Relaxed structures: Na2MgZrSe4

In Na2MgZrSe4, every Se atom was replaced by S or Te. Each began in the structure of Na2MgZrSe4, and the atoms and the lattice relaxed within its symmetry.

Na2MgZrSe4 (P2/m), relaxed in MS0 (VASP):
{"group": "P2/m", "cell": {"a": 6.812, "b": 3.944, "c": 7.247, "beta": 108.32}, "sites": [["Mg", "1f", 0, 0.5, 0.5], ["Na", "1a", 0, 0, 0], ["Na", "1e", 0.5, 0.5, 0], ["Se", "2m", 0.2434, 0, 0.7163], ["Se", "2n", 0.2643, 0.5, 0.2771], ["Zr", "1g", 0.5, 0, 0.5]]}

Na2MgZrS4 (P2/m), relaxed in PBEsol (our DFT code):
{"group": "P2/m", "cell": {"a": 6.463, "b": 3.738, "c": 6.893, "beta": 108.2}, "sites": [["Mg", "1f", 0, 0.5, 0.5], ["Na", "1a", 0, 0, 0], ["Na", "1e", 0.5, 0.5, 0], ["S", "2m", 0.2437, 0, 0.7145], ["S", "2n", 0.2665, 0.5, 0.2801], ["Zr", "1g", 0.5, 0, 0.5]]}

Na2MgZrS4 (P2/m), relaxed in MS0 (VASP):
{"group": "P2/m", "cell": {"a": 6.514, "b": 3.764, "c": 6.88, "beta": 108.22}, "sites": [["Mg", "1f", 0, 0.5, 0.5], ["Na", "1a", 0, 0, 0], ["Na", "1e", 0.5, 0.5, 0], ["S", "2m", 0.2429, 0, 0.7148], ["S", "2n", 0.2652, 0.5, 0.2783], ["Zr", "1g", 0.5, 0, 0.5]]}

Na2MgZrTe4 (P2/m), relaxed in PBEsol (our DFT code):
{"group": "P2/m", "cell": {"a": 7.308, "b": 4.173, "c": 7.799, "beta": 108.01}, "sites": [["Mg", "1f", 0, 0.5, 0.5], ["Na", "1a", 0, 0, 0], ["Na", "1e", 0.5, 0.5, 0], ["Te", "2m", 0.243, 0, 0.7183], ["Te", "2n", 0.2657, 0.5, 0.2769], ["Zr", "1g", 0.5, 0, 0.5]]}

Na2MgZrTe4 (P2/m), relaxed in MS0 (VASP):
{"group": "P2/m", "cell": {"a": 7.392, "b": 4.224, "c": 7.835, "beta": 108.31}, "sites": [["Mg", "1f", 0, 0.5, 0.5], ["Na", "1a", 0, 0, 0], ["Na", "1e", 0.5, 0.5, 0], ["Te", "2m", 0.2423, 0, 0.7167], ["Te", "2n", 0.2651, 0.5, 0.2762], ["Zr", "1g", 0.5, 0, 0.5]]}

Na2MgZrS4 (P2/m), held on the lattice of Na2MgZrSe4, relaxed in r2SCAN (our DFT code):
{"group": "P2/m", "cell": {"a": 6.82, "b": 3.935, "c": 7.236, "beta": 108.23}, "sites": [["Mg", "1f", 0, 0.5, 0.5], ["Na", "1a", 0, 0, 0], ["Na", "1e", 0.5, 0.5, 0], ["S", "2m", 0.2442, 0, 0.7008], ["S", "2n", 0.2765, 0.5, 0.2899], ["Zr", "1g", 0.5, 0, 0.5]]}

Na2MgZrS4 (P2/m), held on the lattice of Na2MgZrSe4, relaxed in PBEsol (our DFT code):
{"group": "P2/m", "cell": {"a": 6.768, "b": 3.897, "c": 7.221, "beta": 108.12}, "sites": [["Mg", "1f", 0, 0.5, 0.5], ["Na", "1a", 0, 0, 0], ["Na", "1e", 0.5, 0.5, 0], ["S", "2m", 0.2438, 0, 0.7002], ["S", "2n", 0.2778, 0.5, 0.291], ["Zr", "1g", 0.5, 0, 0.5]]}

Na2MgZrS4 (P2/m), held on the lattice of Na2MgZrSe4, relaxed in MS0 (VASP):
{"group": "P2/m", "cell": {"a": 6.812, "b": 3.944, "c": 7.247, "beta": 108.32}, "sites": [["Mg", "1f", 0, 0.5, 0.5], ["Na", "1a", 0, 0, 0], ["Na", "1e", 0.5, 0.5, 0], ["S", "2m", 0.2434, 0, 0.7], ["S", "2n", 0.2759, 0.5, 0.2895], ["Zr", "1g", 0.5, 0, 0.5]]}
